Computed properties of Sn2Zn3SeTe4 (Cm)

Sn2Zn3SeTe4 was derived from Sn2Ge3SeTe4 (Cm; itself made from GeTe by substitution) by replacing Ge by Zn.

How was it computed?
VASP relaxed the cell in PBEsol, with PBE PAW potentials (Zn, Se, Sn_d, Te), a 500 eV cutoff, Gaussian smearing of 0.02 eV. That geometry also served for the hybrid HSE06@PBE (GPAW). A copy was also relaxed with the machine-learned potential PET-MAD-S 1.6.

Computing times, on virtual CPUs of a shared server
Method | k-points | One run
PBEsol (VASP) | 6×4×6 | not given
MS2 (GPAW) | 6×4×6 | 13 min on 8 CPUs
HSE06@PBE (GPAW) | 3×2×3 | 4.6 min on 4 CPUs
PET-MAD-S 1.6 | n/a | under 1 s on 1 CPU
One run is the wall time to compute the 10-atom cell from scratch, at fixed geometry with those k-points, plus any analysis of its bands, orbitals and charges, which differs between methods.

An atom moved by 1.0 Å as the cell relaxed, so its bonds may not be those that it was built with. The HSE06@PBE k-mesh misses a band edge, which was reached by a step of 0.48 eV along the PBEsol bands. Spin-orbit coupling is left out of the properties listed below, though the crystal holds Te.

Where are the atoms?
Monoclinic, Cm (No. 8), with a = 22.085 Å, b = 4.188 Å, c = 6.358 Å, β = 100.2°
Zn 2a (0.4048, 0, 0.454), 2a (0.6299, 0, 0.714), 2a (0.8283, 0, 0.900)
Se 2a (0.3743, 0, 0.806)
Sn 2a (0.9855, 0, 0.946), 2a (0.1963, 0, 0.171)
Te 2a (0.1902, 0, 0.635), 2a (0.5815, 0, 0.055), 2a (0.7943, 0, 0.265), 2a (0.9729, 0, 0.407)

What does the calculation predict?
Property | PBEsol | HSE06@PBE | PET-MAD-S 1.6
Band gap (eV) | 0.19 | 0.49 | n/a
Formation energy (eV/atom) | −0.223 | n/a | −0.345
Volume per atom (Å³) | 28.94 | n/a | 32.28
Bulk modulus (GPa) | n/a | n/a | 18

What is known of its stability?
At 0 K, PET-MAD-S 1.6 finds no imaginary vibration in a supercell of 80 atoms.